Crystal record: Y3P2 (R-3m)

Y3P2 was modelled from Y3N2 (R-3m) by replacing N by O, then replacing O by P.

We optimised the atoms and lattice with plane-wave r2SCAN in our DFT code, keeping the symmetry. We then ran RPA@r2SCAN (VASP) on the result. For comparison we relaxed it with the hybrid HSE06 (our DFT code) and PBEsol (our DFT code).

Computing times, on virtual CPUs of a shared AMD EPYC server
Method | k-points | One run
r2SCAN (our DFT code) | 10×10×10 | 50 s on 1 CPU
r2SCAN (VASP) | 10×10×10 | not given
PBEsol (our DFT code) | 10×10×10 | 28 s on 1 CPU
r2SCAN (our DFT code, second run) | 10×10×10 | 27 s on 1 CPU
OFR2 (VASP) | 10×10×10 | not given
HSE06 (our DFT code) | 8×8×8 | 39 s on 6 CPUs
RPA@r2SCAN (VASP) | n/a | not given
One run is the wall time to compute the 5-atom cell from scratch, at fixed geometry with those k-points, plus any analysis of its bands, orbitals and charges, which differs between methods. The RPA's time for a cell covers about twenty starts of its program, on the primitive cell and several k-meshes, which count as one run.

The formation energy's elemental references include orthorhombic P. The RPA's numerical error is about 5 meV per atom in a crystal with a clear gap and 15 in one without, or at times three times that, so it doesn't resolve smaller differences. HSE06 tends to make a metal's bands too wide and its moments too large, so a GGA is often nearer to measurement. The density of states is a broadened average over interpolated bands, and can be 20% or more from the value at the Fermi level itself.

Trigonal, R-3m (No. 166, hexagonal axes), with a = 3.972 Å, c = 28.984 Å
P 6c (0, 0, 0.3907)
Y 3a (0, 0, 0), 6c (0, 0, 0.2237)

At 0 K, PBEsol finds no imaginary vibration at the zone centre.

Property | Method and value
Formation energy (eV/atom) | r2SCAN gives −1.465, HSE06 gives −1.455, PBEsol gives −1.308, RPA@r2SCAN gives −1.422
Volume per atom (Å³) | r2SCAN gives 26.40, HSE06 gives 26.16, PBEsol gives 25.32
Bulk modulus (GPa) | PBEsol gives 62
Density of states at E_F (states/eV per atom) | r2SCAN gives 0.70, HSE06 gives 0.58, PBEsol gives 0.73
Shear modulus (GPa) | PBEsol gives 23
Debye temperature from elasticity (K) | PBEsol gives 263
Highest phonon at Γ (cm⁻¹) | HSE06 gives 310, PBEsol gives 310

It has no band gap in r2SCAN, and the states at the Fermi level are mainly Y d. It has none in HSE06 either.